Relaxed structures: Ce3Rh2

Films of Ce3Rh2 were cut with (0001) or (10-11) faces. Each has the bulk's composition, and bare surfaces. The in-plane lattice was held at the bulk's, and all atoms relaxed.

Ce3Rh2 (R-3), relaxed in PBEsol:
{"group": "R-3", "cell": {"a": 8.558, "c": 15.924}, "sites": [["Ce", "3a", 0, 0, 0], ["Ce", "6c", 0, 0, 0.2101], ["Ce", "18f", 0.0154, 0.2527, 0.5951], ["Rh", "18f", 0.0284, 0.6232, 0.5679]]}

The (0001) surface of Ce3Rh2 (R-3), 10.6 Å film, relaxed in PBEsol:
30
Lattice="8.5579 0 0 -4.279 7.4114 0 0 0 22.2362" pbc="T T F"
Ce 0 0 6.391
Rh -1.176 2.136 7.033
Rh 3.017 5.325 7.033
Rh -1.841 7.362 7.033
Ce 5.166 0.173 7.305
Ce 1.846 2.85 7.305
Ce 5.825 4.387 7.305
Ce 0 4.941 7.824
Ce -1.012 1.898 9.649
Ce 3.141 5.586 9.649
Ce -2.129 7.339 9.649
Rh 1.545 2.982 9.953
Rh -2.469 4.582 9.953
Rh 0.924 7.259 9.953
Ce 4.279 2.47 10.858
Ce 0 4.941 11.378
Rh 3.355 0.153 12.283
Rh 6.748 2.829 12.283
Rh 2.734 4.429 12.283
Ce 6.408 0.073 12.587
Ce 1.138 1.825 12.587
Ce 5.291 5.513 12.587
Ce 4.279 2.47 14.412
Ce -1.546 3.024 14.932
Ce 2.433 4.561 14.932
Ce -0.887 7.238 14.932
Rh 6.12 0.05 15.204
Rh 1.262 2.086 15.204
Rh 5.455 5.275 15.204
Ce 0 0 15.845

The (10-11) surface of Ce3Rh2 (R-3), 13.4 Å film, relaxed in PBEsol:
30
Lattice="7.2517 0.0012 0 -2.2032 6.9089 0 0 0 25.1447" pbc="T T F"
Ce 1.553 6.813 6.74
Rh -0.315 4.979 6.774
Ce 1.576 3.305 7.054
Ce 0.093 0.033 7.953
Ce 5.113 3.112 8.21
Rh 3.114 5.191 8.295
Rh 2.59 1.313 8.649
Rh 0.087 2.425 9.43
Ce 0.201 5.29 9.585
Ce 4.839 0.524 10.275
Ce 2.768 3.444 10.639
Rh 4.822 5.485 10.616
Ce 1.224 0.806 11.583
Ce 5.922 3.269 11.89
Rh 1.171 5.701 11.976
Rh 1.035 3.286 13.169
Ce 3.535 5.719 13.255
Ce 3.185 1.272 13.561
Rh 4.636 3.503 14.529
Ce -0.562 5.543 14.505
Ce -0.43 1.554 14.87
Ce 2.005 3.697 15.56
Rh 2.119 6.562 15.715
Rh 1.819 0.765 16.495
Rh -0.908 3.796 16.85
Ce 4.345 5.876 16.935
Ce 4.315 2.045 17.192
Ce 0.63 5.682 18.091
Ce 0.653 2.174 18.405
Rh 2.52 4.008 18.371
